Relaxed structures: Ca4TiN4

In Ca4TiN4, one Ti atom in 4 was replaced by Sc, Ta or Bi. All runs used one cell of 36 atoms, in which the atoms and the lattice relaxed.

Ca4TiN4 (P-1), relaxed in r2SCAN:
{"group": "P-1", "cell": {"a": 5.972, "b": 6.008, "c": 8.957, "alpha": 71.68, "beta": 79.55, "gamma": 67.98}, "sites": [["Ca", "2i", 0.2286, 0.4204, 0.323], ["Ca", "2i", 0.2357, 0.9543, 0.1064], ["Ca", "2i", 0.2611, 0.7703, 0.5188], ["Ca", "2i", 0.2706, 0.5191, 0.9273], ["N", "2i", 0.0295, 0.2916, 0.8898], ["N", "2i", 0.1186, 0.1674, 0.5718], ["N", "2i", 0.482, 0.3649, 0.696], ["N", "2i", 0.487, 0.824, 0.8639], ["Ti", "2i", 0.284, 0.1522, 0.7436]]}

Ca4TiN4 (P-1), relaxed in r2SCAN+rVV10:
{"group": "P-1", "cell": {"a": 5.956, "b": 5.994, "c": 8.925, "alpha": 71.68, "beta": 79.41, "gamma": 67.98}, "sites": [["Ca", "2i", 0.2265, 0.422, 0.3239], ["Ca", "2i", 0.2341, 0.9549, 0.108], ["Ca", "2i", 0.2621, 0.7708, 0.5199], ["Ca", "2i", 0.2712, 0.519, 0.9274], ["N", "2i", 0.0296, 0.2911, 0.8907], ["N", "2i", 0.1155, 0.1685, 0.5728], ["N", "2i", 0.4822, 0.365, 0.6957], ["N", "2i", 0.4882, 0.8232, 0.8632], ["Ti", "2i", 0.2843, 0.1518, 0.7438]]}

Sc substituting for Ti in Ca4TiN4 (P-1), 1 in 4, spin-polarized, relaxed in r2SCAN:
36
Lattice="-3.7696 5.5811 0.0635 -0.6239 -3.1043 8.5622 8.2368 5.5728 0.009" pbc="T T T"
Ca -0.418 2.854 0.669
Ca 1.826 8.409 0.729
Ca 3.733 5.545 0.882
Ca -2.278 5.56 0.933
N 1.585 4.22 1.025
N 3.842 9.796 1.057
N -0.093 6.845 1.208
N 5.931 6.871 1.159
Ti 6.597 5.341 2.217
Ti 0.594 5.347 2.267
N -1.006 4.274 2.637
N 5.003 4.272 2.603
Ca 2.882 3.009 2.714
Ca 5.114 8.604 2.747
N -0.518 0.148 3.714
N 1.758 5.8 3.762
Ca -0.294 2.492 4.183
Ca 2.084 8.153 4.239
Ca 1.787 -0.069 4.375
Ca 4.104 5.535 4.432
N 1.961 2.241 4.729
N 4.382 7.853 4.912
Ca -1.251 -0.515 5.902
Ca 0.947 5.03 5.927
N -1.174 3.791 6.036
N 4.956 3.837 5.969
Sc 3.236 2.663 6.32
Ti -2.75 2.715 6.426
N 3.953 1.09 7.516
N -2.07 1.212 7.504
N 0.022 -1.737 7.602
Ca 6.119 2.486 7.704
N 2.204 3.882 7.671
Ca 0.115 2.52 7.754
Ca 2.039 -0.377 7.947
Ca 4.254 5.196 7.953

Sc substituting for Ti in Ca4TiN4 (P-1), 1 in 4, spin-polarized, relaxed in PBEsol:
36
Lattice="-3.741 5.5394 0.0443 -0.6053 -3.1006 8.5029 8.1861 5.539 0.0133" pbc="T T T"
Ca -0.416 2.833 0.661
Ca 1.813 8.348 0.714
Ca -2.259 5.532 0.921
Ca 3.711 5.519 0.88
N 1.576 4.19 1.004
N 3.821 9.725 1.03
N 5.9 6.832 1.147
N -0.09 6.801 1.176
Ti 0.595 5.316 2.242
Ti 6.558 5.311 2.203
N -0.997 4.244 2.607
N 4.97 4.25 2.586
Ca 2.854 2.999 2.7
Ca 5.079 8.555 2.726
N -0.491 0.13 3.686
N 1.764 5.753 3.725
Ca -0.279 2.463 4.135
Ca 2.074 8.083 4.179
Ca 1.793 -0.073 4.361
Ca 4.085 5.493 4.407
N 1.955 2.222 4.693
N 4.352 7.797 4.868
Ca -1.221 -0.538 5.851
N 4.94 3.796 5.925
Ca 0.971 4.967 5.862
N -1.144 3.74 5.98
Sc 3.232 2.621 6.267
Ti -2.715 2.673 6.366
N -2.043 1.18 7.445
N 3.947 1.062 7.471
N 0.039 -1.738 7.554
Ca 6.096 2.441 7.641
N 2.213 3.839 7.614
Ca 0.134 2.475 7.683
Ca 2.047 -0.388 7.888
Ca 4.25 5.147 7.888

Sc substituting for Ti in Ca4TiN4 (P-1), 1 in 4, spin-polarized, relaxed in r2SCAN+rVV10:
36
Lattice="-3.7532 5.562 0.0253 -0.5929 -3.1329 8.5267 8.2237 5.5689 0.0178" pbc="T T T"
Ca -0.421 2.85 0.647
Ca 1.823 8.388 0.696
Ca 3.729 5.548 0.892
Ca -2.269 5.56 0.921
N 1.586 4.213 0.987
N 3.84 9.774 1.004
N -0.087 6.838 1.181
N 5.927 6.871 1.166
Ti 0.605 5.336 2.228
Ti 6.592 5.334 2.203
N -0.988 4.263 2.606
N 5.003 4.266 2.595
Ca 2.856 3.043 2.718
Ca 5.093 8.636 2.745
N -0.459 0.095 3.669
N 1.807 5.748 3.703
Ca -0.303 2.447 4.123
Ca 2.079 8.096 4.164
Ca 1.83 -0.059 4.384
Ca 4.136 5.526 4.424
N 1.94 2.258 4.729
N 4.36 7.846 4.893
Ca -1.194 -0.59 5.846
Ca 1.003 4.933 5.846
N 4.973 3.801 5.936
N -1.145 3.745 5.976
Sc 3.267 2.619 6.288
Ti -2.713 2.67 6.376
N -2.03 1.161 7.438
N 3.987 1.043 7.474
N 0.055 -1.768 7.589
N 2.244 3.83 7.64
Ca 6.148 2.437 7.656
Ca 0.155 2.464 7.678
Ca 2.074 -0.41 7.918
Ca 4.293 5.15 7.915

Ta substituting for Ti in Ca4TiN4 (P-1), 1 in 4, spin-polarized, relaxed in r2SCAN:
36
Lattice="-3.7519 5.5771 0.0199 -0.6392 -3.1809 8.5554 8.2367 5.5952 -0.0474" pbc="T T T"
Ca -0.415 2.851 0.636
Ca 1.824 8.446 0.642
Ca -2.26 5.573 0.914
Ca 3.713 5.603 0.936
N 3.834 9.815 0.938
N 1.592 4.221 0.972
N 5.938 6.886 1.087
N -0.056 6.879 1.158
Ti 0.609 5.342 2.215
Ti 6.605 5.369 2.154
N -0.984 4.261 2.604
N 5.006 4.292 2.555
Ca 2.866 3.075 2.689
Ca 5.089 8.642 2.677
N -0.459 0.145 3.681
N 1.805 5.694 3.691
Ca -0.256 2.458 4.144
Ca 2.037 8.038 4.075
Ca 1.808 -0.1 4.404
Ca 4.107 5.573 4.397
N 2.085 2.243 4.788
N 4.308 7.911 4.828
Ca -1.217 -0.664 5.821
Ca 0.968 4.953 5.802
N 4.833 3.708 5.921
N -1.153 3.708 5.985
Ta 3.232 2.623 6.317
Ti -2.758 2.633 6.371
N -2.111 1.092 7.42
N 3.89 1.095 7.377
N 0.012 -1.827 7.597
Ca 6.165 2.428 7.641
N 2.232 3.755 7.552
Ca 0.067 2.406 7.695
Ca 1.997 -0.45 7.911
Ca 4.269 5.168 7.906

Ta substituting for Ti in Ca4TiN4 (P-1), 1 in 4, spin-polarized, relaxed in PBEsol:
36
Lattice="-3.7277 5.5353 0.0091 -0.6161 -3.1606 8.4897 8.1841 5.5535 -0.0309" pbc="T T T"
Ca -0.413 2.826 0.642
Ca 1.807 8.385 0.636
N 1.58 4.197 0.948
Ca -2.245 5.541 0.909
Ca 3.685 5.57 0.949
N 3.806 9.739 0.928
N -0.053 6.835 1.139
N 5.893 6.845 1.097
Ti 0.611 5.309 2.191
Ti 6.562 5.328 2.154
N 4.971 4.254 2.545
N -0.975 4.232 2.58
Ca 2.828 3.06 2.684
Ca 5.045 8.597 2.677
N 1.837 5.642 3.647
N -0.436 0.114 3.658
Ca 2.02 7.972 4.036
Ca -0.267 2.422 4.091
Ca 1.819 -0.093 4.374
Ca 4.111 5.532 4.375
N 2.038 2.231 4.778
N 4.265 7.855 4.809
Ca 0.987 4.894 5.739
Ca -1.189 -0.68 5.773
N -1.128 3.683 5.923
N 4.825 3.682 5.88
Ti -2.721 2.609 6.312
Ta 3.23 2.596 6.278
N 3.896 1.07 7.331
N -2.066 1.076 7.354
N 0.038 -1.81 7.545
N 2.246 3.734 7.513
Ca 0.089 2.383 7.624
Ca 6.147 2.402 7.59
Ca 2.01 -0.45 7.858
Ca 4.27 5.126 7.856

Ta substituting for Ti in Ca4TiN4 (P-1), 1 in 4, spin-polarized, relaxed in r2SCAN+rVV10:
36
Lattice="-3.738 5.5596 0.0047 -0.6249 -3.186 8.523 8.2178 5.5855 -0.0417" pbc="T T T"
Ca -0.417 2.843 0.626
Ca 1.819 8.426 0.625
Ca -2.257 5.563 0.913
Ca 3.7 5.602 0.946
N 3.827 9.79 0.914
N 1.589 4.212 0.954
N -0.052 6.866 1.148
N 5.924 6.878 1.087
Ti 6.591 5.358 2.144
Ti 0.611 5.328 2.195
N -0.976 4.246 2.588
N 4.998 4.283 2.551
Ca 2.852 3.087 2.69
Ca 5.07 8.64 2.672
N -0.429 0.122 3.652
N 1.829 5.66 3.659
Ca 2.031 8.003 4.035
Ca -0.258 2.436 4.108
Ca 1.825 -0.096 4.401
Ca 4.12 5.562 4.393
N 2.071 2.246 4.777
N 4.291 7.899 4.813
Ca -1.19 -0.695 5.783
Ca 0.99 4.91 5.761
N -1.134 3.685 5.949
N 4.835 3.689 5.896
Ti -2.735 2.611 6.338
Ta 3.239 2.604 6.295
N 3.898 1.072 7.345
N -2.089 1.069 7.376
N 2.245 3.733 7.53
N 0.028 -1.835 7.578
Ca 0.087 2.379 7.647
Ca 6.169 2.405 7.599
Ca 2.01 -0.461 7.885
Ca 4.279 5.142 7.873

Bi substituting for Ti in Ca4TiN4 (P-1), 1 in 4, spin-polarized, relaxed in r2SCAN:
36
Lattice="-3.7856 5.576 -0.0307 -0.5393 -3.1871 8.5431 8.3204 5.6003 0.0526" pbc="T T T"
Ca -0.418 2.88 0.636
Ca 1.888 8.379 0.669
N 1.611 4.251 0.946
Ca 3.802 5.544 0.902
Ca -2.266 5.58 0.89
N 3.897 9.794 0.977
N -0.067 6.876 1.155
N 6.011 6.898 1.207
Ti 6.672 5.327 2.227
Ti 0.641 5.372 2.199
N 5.076 4.247 2.622
N -0.97 4.3 2.59
Ca 2.856 3.114 2.739
Ca 5.148 8.714 2.731
N 1.929 5.752 3.635
N -0.464 0.02 3.654
Ca -0.478 2.401 4.085
Ca 2.196 8.112 4.124
Ca 1.818 -0.057 4.397
Ca 4.278 5.579 4.421
N 1.68 2.335 4.747
N 4.504 7.882 4.89
Ca 1.079 4.786 5.713
Ca -1.117 -0.629 5.872
N -1.15 3.78 5.963
N 5.197 3.861 6.017
Bi 3.43 2.491 6.209
Ti -2.69 2.664 6.367
N -1.973 1.148 7.417
N 0.109 -1.818 7.647
N 4.187 0.951 7.612
Ca 0.196 2.421 7.642
N 2.376 3.781 7.608
Ca 6.328 2.415 7.734
Ca 4.436 5.127 7.948
Ca 2.165 -0.475 7.981

Bi substituting for Ti in Ca4TiN4 (P-1), 1 in 4, spin-polarized, relaxed in PBEsol:
36
Lattice="-3.7628 5.539 -0.037 -0.5325 -3.1735 8.4867 8.2689 5.5621 0.0503" pbc="T T T"
Ca -0.42 2.856 0.63
Ca 1.874 8.32 0.662
N 1.596 4.223 0.931
Ca -2.258 5.548 0.887
Ca 3.775 5.511 0.899
N 3.87 9.729 0.957
N -0.071 6.833 1.14
N 5.972 6.855 1.188
Ti 0.633 5.336 2.183
Ti 6.629 5.296 2.21
N 5.04 4.221 2.603
N -0.969 4.267 2.567
Ca 2.833 3.092 2.717
Ca 5.11 8.657 2.711
N -0.441 0.016 3.626
N 1.926 5.703 3.611
Ca -0.464 2.381 4.048
Ca 2.177 8.052 4.077
Ca 1.819 -0.06 4.373
Ca 4.253 5.542 4.394
N 1.683 2.319 4.707
N 4.458 7.835 4.85
Ca 1.082 4.746 5.671
Ca -1.098 -0.636 5.825
N -1.133 3.745 5.916
N 5.173 3.83 5.968
Bi 3.411 2.464 6.166
Ti -2.67 2.636 6.317
N -1.961 1.127 7.366
N 0.115 -1.812 7.601
N 4.166 0.927 7.566
Ca 0.194 2.392 7.587
N 2.359 3.754 7.563
Ca 6.296 2.382 7.67
Ca 2.155 -0.478 7.924
Ca 4.413 5.087 7.888

Bi substituting for Ti in Ca4TiN4 (P-1), 1 in 4, spin-polarized, relaxed in r2SCAN+rVV10:
36
Lattice="-3.777 5.5589 -0.0382 -0.5229 -3.1787 8.5098 8.2977 5.5807 0.0651" pbc="T T T"
Ca -0.42 2.869 0.631
Ca 1.881 8.348 0.669
N 1.606 4.239 0.933
Ca 3.788 5.532 0.914
Ca -2.266 5.568 0.895
N 3.885 9.76 0.971
N -0.071 6.861 1.154
N 5.991 6.879 1.214
Ti 6.654 5.309 2.225
Ti 0.64 5.355 2.186
N 5.064 4.229 2.623
N -0.964 4.284 2.579
Ca 2.841 3.115 2.741
Ca 5.129 8.694 2.735
N -0.442 0.015 3.628
N 1.948 5.72 3.611
Ca -0.48 2.389 4.062
Ca 2.186 8.076 4.1
Ca 1.83 -0.051 4.39
Ca 4.28 5.561 4.421
N 1.667 2.333 4.751
N 4.483 7.865 4.887
Ca 1.09 4.767 5.687
Ca -1.091 -0.641 5.839
N -1.139 3.774 5.933
N 5.196 3.843 5.999
Bi 3.436 2.475 6.188
Ti -2.671 2.654 6.341
N -1.952 1.137 7.38
N 0.123 -1.815 7.628
N 4.197 0.946 7.59
Ca 0.214 2.407 7.594
N 2.384 3.768 7.58
Ca 6.329 2.395 7.701
Ca 4.442 5.108 7.923
Ca 2.176 -0.472 7.955
